Relaxed structures: LaIrSi3

One point defect at a time was put into LaIrSi3: Si vacancy (4-fold site); O interstitial. The perfect cell has 25 atoms. Its lattice was held, and the atoms relaxed.

A neutral Si vacancy (4-fold site) in LaIrSi3 (I4mm), 25-atom cell, relaxed in PBEsol (Quantum ESPRESSO):
24
Lattice="2.1278 -6.3834 4.9062 -2.1278 6.3834 4.9062 -6.3834 -2.1278 -4.9062" pbc="T T T"
Si -4.257 -2.127 -2.571
Si -6.43 0.013 -2.564
Ir -6.37 -2.136 -1.485
La -4.227 -4.251 0.013
La -4.256 0 -0.014
La -8.491 4.209 -0.033
Si -2.141 -2.108 0.852
Si -6.37 2.108 0.852
Si -2.127 -4.256 2.335
Si -4.313 -2.159 2.331
Si 0 -2.128 2.325
Si -6.394 0.007 2.345
Si -2.118 -0.007 2.345
Si -4.198 2.159 2.331
Ir -4.216 -4.258 3.406
Ir -0.013 -4.248 3.421
Ir -4.256 0 3.376
Ir -4.295 4.258 3.406
La -2.157 -2.132 4.92
La -2.148 2.174 4.873
Si -4.256 0 5.748
Si 0.028 -4.302 5.798
Si -0.028 0.047 5.798
Si -2.081 -0.013 7.248

A neutral O interstitial in LaIrSi3 (I4mm), 25-atom cell, relaxed in PBEsol (Quantum ESPRESSO):
26
Lattice="2.1278 -6.3834 4.9062 -2.1278 6.3834 4.9062 -6.3834 -2.1278 -4.9062" pbc="T T T"
Si -4.188 -2.12 -2.601
Si -6.314 0.004 -2.601
Ir -6.311 -2.122 -1.549
La -4.112 -4.254 -0.075
La -4.146 0.026 -0.048
Si -2.061 -2.137 0.843
Si -6.296 -1.941 0.792
Si -6.301 2.133 0.834
Si -2.031 -4.286 2.284
Si -4.22 -2.139 2.271
Si 0.057 -2.145 2.306
Si -2.057 -0.069 2.307
Si -6.297 0.078 2.264
Si -4.115 2.119 2.291
Ir 0.102 -4.316 3.313
Ir -4.194 -0.014 3.349
Ir -4.143 -4.25 3.377
Ir -4.198 4.248 3.38
La -2.11 -2.128 4.831
La -2.06 2.15 4.848
La -6.313 -2.087 4.926
Si 0.088 -4.263 5.692
Si -4.168 -0.015 5.719
O 0.083 -2.483 5.85
Si -2.018 -0.041 7.161
Si 0.084 -1.866 7.447
